Relaxed structures: InGa2AlO6

One point defect at a time was put into InGa2AlO6: Ga vacancy (site 2 of 2); Al-on-Ga antisite (site 2 of 2). The perfect cell has 30 atoms. Its lattice was held, and the atoms relaxed.

A neutral Al-on-Ga antisite (site 2 of 2) in InGa2AlO6 (Cm), 30-atom cell, relaxed in PBE (VASP):
30
Lattice="5.9846 3.1301 -0.0002 -4.5414 1.5651 6.1294 1.4433 -4.6952 6.1292" pbc="T T T"
Ga 1.477 -0.013 1.224
O -0.274 -0.001 1.893
Al 4.611 1.549 1.888
O 3.22 -0.005 2.028
O -1.535 1.567 3.891
O 4.464 1.562 3.891
O 1.496 1.564 4.047
O 1.496 -1.551 4.082
In 2.93 0.004 4.238
In 2.928 3.125 4.236
Ga -0.044 -1.561 5.095
Ga -0.04 1.568 5.07
O -0.135 0.011 6.112
O 5.839 -0.002 6.11
O -0.124 3.122 6.115
O 2.971 -3.128 6.343
O -3.017 -0.06 6.383
O 2.952 0.056 6.382
Al 2.912 1.562 7.343
Ga 2.901 -1.552 7.36
Al 0.012 -3.132 8.014
O 1.141 -1.56 8.016
Al 0.053 0.027 8.015
O 1.234 1.566 8.013
O -1.422 -1.579 8.145
O 4.636 -1.556 8.161
O -0.087 0.001 10.018
O 2.937 -0.014 10.212
In -1.631 -1.565 10.334
Ga 1.394 -0.006 11.219
